Relaxed structures: Cd8Zn8SbSe11Te4

A second Sb atom was put on Se sites at different distances from the first, in Sb-doped Cd2Zn2Se3Te. All runs used one cell of 32 atoms, in which the atoms and the lattice relaxed.

Cd8Zn8SbSe11Te4 (Fmm2), spin-polarized, relaxed in PBE:
{"group": "Fmm2", "cell": {"a": 17.051, "b": 17.16, "c": 12.391}, "sites": [["Cd", "8d", 0.1252, 0, 0.2482], ["Cd", "8d", 0.1256, 0, 0.7546], ["Cd", "16e", 0.1255, 0.2476, 0.237], ["Sb", "4a", 0, 0, 0.3875], ["Se", "4a", 0, 0, 0.8856], ["Se", "8d", 0.25, 0, 0.3864], ["Se", "16e", 0.1258, 0.1215, 0.1105], ["Se", "16e", 0.1268, 0.1224, 0.6184], ["Te", "8b", 0.25, 0.25, 0.3864], ["Te", "8c", 0, 0.2498, 0.3863], ["Zn", "8c", 0, 0.1184, 0.0024], ["Zn", "8c", 0, 0.1216, 0.5125], ["Zn", "16e", 0.2491, 0.1186, 0.5025]]}

Cd4Zn4SbSe5Te2 (P1), close pair, relaxed in PBE:
32
Lattice="-5.941 0.2882 8.5445 -6.2061 -0.1011 -8.7368 -5.9435 -8.5994 -0.2923" pbc="T T T"
Se -10.767 -6.563 -6.863
Cd -9.381 -4.285 -6.596
Zn -12.159 -6.692 -4.766
Se -7.591 -0.142 -4.628
Zn -6.075 -2.148 -4.509
Te -7.598 -4.412 -4.42
Cd -15.039 -8.503 -2.703
Sb -10.981 -6.776 -2.364
Se -4.594 -2.295 -2.445
Se -10.797 -1.981 -2.4
Cd -9.439 -4.283 -2.182
Cd -3.027 -0.112 -2.221
Sb -13.047 -8.334 -0.75
Zn -5.944 -6.527 -0.253
Zn -5.865 -2.055 -0.294
Te -7.391 -4.254 -0.226
Te -13.537 -3.968 -0.229
Zn -12.03 -1.764 -0.209
Se -1.38 0.02 -0.077
Zn -11.993 -6.024 0.165
Cd -14.843 -8.206 1.673
Se -10.607 -1.778 1.886
Cd -9.095 -3.971 1.995
Se -4.671 -1.998 1.986
Cd -3.03 0.087 2.01
Se -10.508 -6.266 2.06
Zn -11.982 -6.321 4.094
Te -7.247 -4.203 4.081
Zn -5.93 -1.886 4.171
Se -7.358 0.175 4.165
Se -10.577 -6.338 6.16
Cd -9.021 -4.194 6.228

Cd4Zn4SbSe5Te2 (Pmm2), far pair, spin-polarized, relaxed in PBE:
{"group": "Pmm2", "cell": {"a": 8.417, "b": 8.588, "c": 6.341}, "sites": [["Cd", "2e", 0.2513, 0, 0.4927], ["Cd", "2f", 0.2532, 0.5, 0.4754], ["Sb", "1a", 0, 0, 0.7759], ["Se", "1c", 0.5, 0, 0.7719], ["Se", "4i", 0.2552, 0.2472, 0.2301], ["Te", "1b", 0, 0.5, 0.773], ["Te", "1d", 0.5, 0.5, 0.7757], ["Zn", "2g", 0, 0.244, 0.0209], ["Zn", "2h", 0.5, 0.2373, 0.0025]]}
